Tetragonal CsKFCl from first principles

This crystal was built from CsRbFCl (P4/mmm; itself made from CsF by substitution) by replacing Rb by K.

PBEsol: plane-wave DFT (Quantum ESPRESSO), gave the structure
HSE06@PBE: hybrid DFT (GPAW), at the PBEsol geometry
PET-MAD-S 1.6: machine-learned potential, relaxed for itself

Computing times, on virtual CPUs of a shared server
Method | k-points | One run
PBEsol (Quantum ESPRESSO) | 6×6×5 | 2.3 min on 1 CPU
HSE06@PBE (GPAW) | 4×4×3 | not given
PET-MAD-S 1.6 | n/a | under 1 s on 1 CPU
One run is the wall time to compute the 4-atom cell from scratch, at fixed geometry with those k-points, plus any analysis of its bands, orbitals and charges, which differs between methods.

A machine-learned potential finds that this structure, once disturbed, distorts and gains at least 65 meV per atom.

data_CsKFCl
_symmetry_space_group_name_H-M 'P4/mmm'
_symmetry_Int_Tables_number 123
_cell_length_a 4.643
_cell_length_b 4.643
_cell_length_c 5.922
_cell_angle_alpha 90
_cell_angle_beta 90
_cell_angle_gamma 90
loop_
_atom_site_label
_atom_site_fract_x
_atom_site_fract_y
_atom_site_fract_z
F1 0 0 0.5
Cl1 0.5 0.5 0
K1 0.5 0.5 0.5
Cs1 0 0 0

Cs has 4 Cl at 3.28 and 2 F at 2.96 Å.

Property | Method and value
Band gap (eV) | PBEsol gives 4.37, HSE06@PBE gives 6.13
Formation energy (eV/atom) | PBEsol gives −2.227, PET-MAD-S 1.6 gives −2.420
Volume per atom (Å³) | PBEsol gives 31.92, PET-MAD-S 1.6 gives 32.85
Bulk modulus (GPa) | PET-MAD-S 1.6 gives 19
Harmonic-mean electron mass (m_e) | PBEsol gives 0.487
Highest TO phonon at Γ (cm⁻¹) | PBEsol gives 205, PET-MAD-S 1.6 gives 209

In PBEsol the gap is nearly direct; the valence edge is mainly F p; the conduction edge is mainly K s and Cs s. mBJ in the program VASP has no result, as it failed a test of convergence.

At 0 K, PBEsol finds it unstable, with imaginary vibration at the zone centre (down to 108i cm⁻¹).